Relaxed structures: Mn5O8

Biaxial strain was applied to Mn5O8 in the (001) plane. Positive strain is tensile. The atoms and the rest of the lattice relaxed, so that the only stress is the imposed one.

Mn5O8 (C2/m), -1% biaxial strain in the (001) plane, spin-polarized, relaxed in PBEsol (VASP) (doubtful: this method may have relaxed the cell to another structure than the given one):
{"group": "C2/m", "cell": {"a": 9.47, "b": 5.602, "c": 4.887, "beta": 98.5}, "sites": [["Mn", "2c", 0, 0, 0.5], ["Mn", "4g", 0, 0.2537, 0], ["Mn", "4i", 0.2101, 0.5, 0.5789], ["O", "4i", 0.1039, 0, 0.8591], ["O", "4i", 0.1062, 0.5, 0.8792], ["O", "8j", 0.118, 0.2304, 0.3542]]}

Mn5O8 (C2/m), +1% biaxial strain in the (001) plane, spin-polarized, relaxed in PBEsol (VASP) (doubtful: this method may have relaxed the cell to another structure than the given one):
{"group": "C2/m", "cell": {"a": 9.661, "b": 5.715, "c": 4.83, "beta": 99.89}, "sites": [["Mn", "2c", 0, 0, 0.5], ["Mn", "4g", 0, 0.2545, 0], ["Mn", "4i", 0.2101, 0.5, 0.5865], ["O", "4i", 0.1016, 0, 0.8666], ["O", "4i", 0.1038, 0.5, 0.8837], ["O", "8j", 0.1172, 0.2275, 0.3613]]}

Mn5O8 (C2/m), +2% biaxial strain in the (001) plane, spin-polarized, relaxed in PBEsol (VASP) (doubtful: this method may have relaxed the cell to another structure than the given one):
{"group": "C2/m", "cell": {"a": 9.757, "b": 5.771, "c": 4.802, "beta": 100.69}, "sites": [["Mn", "2c", 0, 0, 0.5], ["Mn", "4g", 0, 0.255, 0], ["Mn", "4i", 0.2101, 0.5, 0.5909], ["O", "4i", 0.1007, 0, 0.8708], ["O", "4i", 0.1027, 0.5, 0.8863], ["O", "8j", 0.1168, 0.2261, 0.3653]]}

Mn5O8 (C2/m), +2% biaxial strain in the (001) plane, other dimensions held, spin-polarized, relaxed in PBEsol (VASP) (doubtful: this method may have relaxed the cell to another structure than the given one):
{"group": "C2/m", "cell": {"a": 9.757, "b": 5.771, "c": 4.86, "beta": 99.33}, "sites": [["Mn", "2c", 0, 0, 0.5], ["Mn", "4g", 0, 0.2544, 0], ["Mn", "4i", 0.2088, 0.5, 0.5838], ["O", "4i", 0.0993, 0, 0.8637], ["O", "4i", 0.1021, 0.5, 0.8821], ["O", "8j", 0.1167, 0.2262, 0.3596]]}
